Computed properties of Fe4Co2PtNi (Cmmm)

The starting structure is that of CoFe (Pm-3m), with 1/4 of the Co replaced by Ni and 1/4 of the Co replaced by Pt in one ordered arrangement.

VASP relaxed the cell in PBEsol, with PBE PAW potentials (Fe, Co, Ni, Pt), a 450 eV cutoff, Gaussian smearing of 0.1 eV. A copy was also relaxed with the machine-learned potential SevenNet-l3i5.

Computing times, on virtual CPUs of a shared server
Method | k-points | One run
PBEsol (VASP) | 8×8×14 | 5.1 min on 8 CPUs
SevenNet-l3i5 | n/a | under 1 s on 1 CPU
One run is the wall time to compute the 8-atom cell from scratch, at fixed geometry with those k-points, plus any analysis of its bands, orbitals and charges, which differs between methods.

The density of states is a broadened average over interpolated bands, and can be 20% or more from the value at the Fermi level itself. Bulk Fe4Co2PtNi was computed with parallel spins. At its relaxed geometry under PBEsol, one antiparallel start ends within 15 meV per magnetic atom, so the true order is left open.

data_Fe4Co2PtNi
_symmetry_space_group_name_H-M 'Cmmm'
_symmetry_Int_Tables_number 65
_cell_length_a 5.157
_cell_length_b 13.636
_cell_length_c 2.62
_cell_angle_alpha 90
_cell_angle_beta 90
_cell_angle_gamma 90
loop_
_atom_site_label
_atom_site_fract_x
_atom_site_fract_y
_atom_site_fract_z
Fe1 0.2581 0.1329 0
Co1 0 0.2482 0.5
Ni1 0 0.5 0.5
Pt1 0 0 0.5

Formation energy (eV/atom): PBEsol gives −0.023, SevenNet-l3i5 gives −0.110
Spin moment per atom (μB): PBEsol gives 1.80
Volume per atom (Å³): PBEsol gives 11.51, SevenNet-l3i5 gives 11.89
Bulk modulus (GPa): SevenNet-l3i5 gives 176
Density of states at E_F (states/eV per atom): PBEsol gives 1.06

It has no band gap in PBEsol, and the states at the Fermi level are mainly Fe d and Co d. The force field EAM has no result, as it relaxes the parent to another structure.

At 0 K, SevenNet-l3i5 finds it unstable, with imaginary vibration at the zone centre (down to 155i cm⁻¹).